Tetragonal Rb2NaAuO from first principles

Rb2NaAuO was modelled from K3AuO (Pm-3m) by replacing 66.7% of the K by Rb in an ordered pattern, then replacing K by Na.

Method
We optimised the atoms and lattice with plane-wave PBEsol in VASP, keeping the symmetry. We then ran the hybrid HSE06@PBE (GPAW) and SCAN (GPAW) on the result. For comparison we relaxed it with the machine-learned potential SevenNet-l3i5.

Computing times, on virtual CPUs of a shared server
Method | k-points | One run
PBEsol (VASP) | 5×5×5 | not given
SCAN (GPAW) | 5×5×5 | 2.9 min on 2 CPUs
HSE06@PBE (GPAW) | 3×3×3 | 49 s on 2 CPUs
SevenNet-l3i5 | n/a | under 1 s on 1 CPU
One run is the wall time to compute the 5-atom cell from scratch, at fixed geometry with those k-points, plus any analysis of its bands, orbitals and charges, which differs between methods.

The HSE06@PBE k-mesh misses a band edge, which was reached by a step of 0.49 eV along the PBEsol bands.

Properties
Property | Method and value
Band gap (eV) | PBEsol gives 0.56, HSE06@PBE gives 1.95, SCAN gives 0.80
Formation energy (eV/atom) | PBEsol gives −0.679, SevenNet-l3i5 gives −0.744
Volume per atom (Å³) | PBEsol gives 27.96, SevenNet-l3i5 gives 29.92
Bulk modulus (GPa) | PBEsol gives 22, SevenNet-l3i5 gives 17
Harmonic-mean electron mass (m_e) | PBEsol gives 0.333
Shear modulus (GPa) | PBEsol gives 13, SevenNet-l3i5 gives 12
Debye temperature from elasticity (K) | PBEsol gives 176, SevenNet-l3i5 gives 170

In PBEsol the gap is indirect; the valence edge is mainly O p; the conduction edge is mainly Au p and Rb s.

Stability
At 0 K, PBEsol finds no imaginary vibration at the zone centre.

Structure
Tetragonal, P4/mmm (No. 123), with a = 5.613 Å, c = 4.437 Å
O 1d (1/2, 1/2, 1/2)
Rb 2e (0, 1/2, 1/2)
Na 1c (1/2, 1/2, 0)
Au 1a (0, 0, 0)